Relaxed structures: TiBi

The crystal structure of TiBi was changed from CsCl type to CuPt type, NiAs type or P63/mmc. The composition was held, and the atoms and the lattice relaxed within each structure's symmetry.

TiBi (Pm-3m), relaxed in OFR2 (VASP):
{"group": "Pm-3m", "cell": {"a": 3.482}, "sites": [["Bi", "1b", 0.5, 0.5, 0.5], ["Ti", "1a", 0, 0, 0]]}

TiBi (P63/mmc), started as NiAs type, unstable to distortion according to a learned potential, relaxed in r2SCAN (VASP):
{"group": "P6_3/mmc", "cell": {"a": 4.21, "c": 6.219}, "sites": [["Bi", "2c", "1/3", "2/3", 0.25], ["Ti", "2a", 0, 0, 0]]}

TiBi (P63/mmc), started as NiAs type, unstable to distortion according to a learned potential, relaxed in OFR2 (VASP):
{"group": "P6_3/mmc", "cell": {"a": 4.179, "c": 6.164}, "sites": [["Bi", "2c", "1/3", "2/3", 0.25], ["Ti", "2a", 0, 0, 0]]}

TiBi (P63/mmc), started as P63/mmc, unstable to distortion according to a learned potential, relaxed in r2SCAN (VASP):
{"group": "P6_3/mmc", "cell": {"a": 4.103, "c": 12.94}, "sites": [["Bi", "2a", 0, 0, 0], ["Bi", "2c", "1/3", "2/3", 0.25], ["Ti", "4f", "1/3", "2/3", 0.6214]]}

TiBi (P63/mmc), started as P63/mmc, unstable to distortion according to a learned potential, relaxed in PBEsol (VASP):
{"group": "P6_3/mmc", "cell": {"a": 4.052, "c": 12.834}, "sites": [["Bi", "2a", 0, 0, 0], ["Bi", "2c", "1/3", "2/3", 0.25], ["Ti", "4f", "1/3", "2/3", 0.62]]}

TiBi (P63/mmc), started as P63/mmc, unstable to distortion according to a learned potential, relaxed in OFR2 (VASP):
{"group": "P6_3/mmc", "cell": {"a": 4.074, "c": 12.811}, "sites": [["Bi", "2a", 0, 0, 0], ["Bi", "2c", "1/3", "2/3", 0.25], ["Ti", "4f", "1/3", "2/3", 0.6211]]}
